Relaxed structures: Mn2CoPtNi2Al2

In Mn2CoPtNi2Al2, one Mn atom in 8 was replaced by Fe, Mo or Cd. All runs used one cell of 32 atoms, in which the atoms and the lattice relaxed.

Mn2CoPtNi2Al2 (P-4m2), spin-polarized, relaxed in PBEsol:
{"group": "P-4m2", "cell": {"a": 3.875, "c": 6.506}, "sites": [["Al", "2g", 0, 0.5, 0.7614], ["Co", "1a", 0, 0, 0], ["Mn", "2g", 0, 0.5, 0.2318], ["Ni", "1b", 0.5, 0.5, 0], ["Ni", "1d", 0, 0, 0.5], ["Pt", "1c", 0.5, 0.5, 0.5]]}

Mn2CoPtNi2Al2 (P-4m2), spin-polarized, relaxed in r2SCAN (doubtful: it relaxed to a cell whose proportions differ from the given one's by over 8%):
{"group": "P-4m2", "cell": {"a": 4.096, "c": 6.04}, "sites": [["Al", "2g", 0, 0.5, 0.7611], ["Co", "1a", 0, 0, 0], ["Mn", "2g", 0, 0.5, 0.2332], ["Ni", "1b", 0.5, 0.5, 0], ["Ni", "1d", 0, 0, 0.5], ["Pt", "1c", 0.5, 0.5, 0.5]]}

Fe substituting for Mn in Mn2CoPtNi2Al2 (P-4m2), 1 in 8, spin-polarized, relaxed in PBEsol:
32
Lattice="0 7.6859 0 -7.6927 0 0 3.8463 3.8429 6.5892" pbc="T T T"
Co -3.846 0.002 0.001
Co 0 0.029 0.02
Ni -5.781 1.921 0.009
Ni -1.911 1.921 0.009
Co -3.846 3.841 0.001
Co 0 3.814 0.02
Ni -5.774 5.764 0.003
Ni -1.919 5.764 0.003
Mn -3.846 1.921 1.528
Fe 0 1.921 1.511
Mn -3.846 5.764 1.527
Mn 0 5.764 1.524
Al -5.767 3.843 1.576
Al -1.925 3.843 1.576
Al -5.767 7.686 1.576
Al -1.925 7.686 1.576
Pt -1.909 1.921 3.284
Pt 1.909 1.921 3.284
Ni -3.846 3.837 3.29
Ni 0 3.834 3.29
Pt -1.919 5.764 3.293
Pt 1.919 5.764 3.293
Ni -3.846 7.692 3.29
Ni 0 7.695 3.29
Al -3.846 5.764 4.997
Al 0 5.764 5.019
Al -3.846 9.607 5.015
Al 0 9.607 5.025
Mn -1.926 3.841 5.06
Mn 1.926 3.841 5.06
Mn -1.926 7.688 5.06
Mn 1.926 7.688 5.06

Mo substituting for Mn in Mn2CoPtNi2Al2 (P-4m2), 1 in 8, spin-polarized, relaxed in PBEsol:
32
Lattice="0 7.6565 0 -7.6913 0 0 3.8457 3.8283 6.6882" pbc="T T T"
Co 0 0.046 0.023
Co 0 3.782 0.023
Mn -3.846 1.914 1.544
Mo 0 1.914 1.54
Mn -3.846 5.742 1.545
Al -5.729 3.852 1.597
Al -1.963 3.852 1.597
Mn 0 5.742 1.558
Al -5.729 7.633 1.597
Al -1.963 7.633 1.597
Pt -5.764 5.742 3.349
Pt -1.927 5.742 3.349
Ni -3.846 3.816 3.36
Ni 0 3.818 3.388
Ni -3.846 7.669 3.36
Ni 0 7.667 3.388
Pt -1.925 9.571 3.356
Pt 1.925 9.571 3.356
Mn -1.935 3.82 5.128
Mn 1.935 3.82 5.128
Al -3.846 5.742 5.067
Al 0 5.742 5.073
Mn -1.935 7.664 5.128
Mn 1.935 7.664 5.128
Al -3.846 9.571 5.116
Al 0 9.571 5.102
Co 0 3.828 6.657
Ni -1.911 5.742 6.658
Ni 1.911 5.742 6.658
Co 0 7.657 6.657
Ni -1.929 9.571 6.68
Ni 1.929 9.571 6.68

Cd substituting for Mn in Mn2CoPtNi2Al2 (P-4m2), 1 in 8, spin-polarized, relaxed in PBEsol:
32
Lattice="0 7.7999 0 -7.8044 0 0 3.9022 3.9 6.519" pbc="T T T"
Mn -3.902 1.95 1.495
Mn -3.902 5.85 1.509
Mn 0 5.85 1.515
Cd 0 1.95 1.559
Al -5.812 3.926 1.551
Al -1.992 3.926 1.551
Al -5.812 7.774 1.551
Al -1.992 7.774 1.551
Ni -3.902 3.914 3.269
Ni 0 3.944 3.324
Pt -5.85 5.85 3.263
Pt -1.955 5.85 3.263
Ni -3.902 7.786 3.269
Ni 0 7.756 3.324
Pt -5.787 9.75 3.307
Pt -2.018 9.75 3.307
Al 0 9.75 4.948
Mn -1.956 3.902 5.01
Mn 1.956 3.902 5.01
Al -3.902 5.85 4.95
Al 0 5.85 4.958
Mn -1.956 7.797 5.01
Mn 1.956 7.797 5.01
Al -3.902 9.75 4.98
Co 0 3.891 6.492
Ni -1.905 5.85 6.474
Ni 1.905 5.85 6.474
Co -3.902 7.849 6.474
Co 0 7.809 6.492
Ni -1.942 9.75 6.506
Ni 1.942 9.75 6.506
Co -3.902 11.651 6.474

Cd substituting for Mn in Mn2CoPtNi2Al2 (P-4m2), 1 in 8, spin-polarized, relaxed in r2SCAN (doubtful: it relaxed to a cell whose proportions differ from the given one's by over 8%):
32
Lattice="0 8.2268 0 -8.2353 0 0 4.1176 4.1134 6.0616" pbc="T T T"
Ni -6.171 6.17 0.001
Ni -2.064 6.17 0.001
Mn -4.118 2.057 1.402
Cd 0 2.057 1.438
Al -6.153 4.123 1.447
Al -2.082 4.123 1.447
Mn -4.118 6.17 1.415
Mn 0 6.17 1.416
Al -6.153 8.217 1.447
Al -2.082 8.217 1.447
Ni -4.118 4.115 3.031
Pt -6.175 6.17 3.027
Pt -2.06 6.17 3.027
Ni -4.118 8.225 3.031
Ni 0 4.163 3.078
Ni 0 8.177 3.078
Pt -6.115 10.283 3.072
Pt -2.12 10.283 3.072
Mn -2.054 4.117 4.648
Mn 2.054 4.117 4.648
Al -4.118 6.17 4.583
Al 0 6.17 4.612
Mn -2.054 8.224 4.648
Mn 2.054 8.224 4.648
Al -4.118 10.283 4.626
Al 0 10.283 4.615
Ni -2.004 6.17 6.018
Ni 2.004 6.17 6.018
Co -4.118 8.268 6.025
Co -4.118 12.299 6.025
Co 0 8.231 6.058
Co 0 12.336 6.058
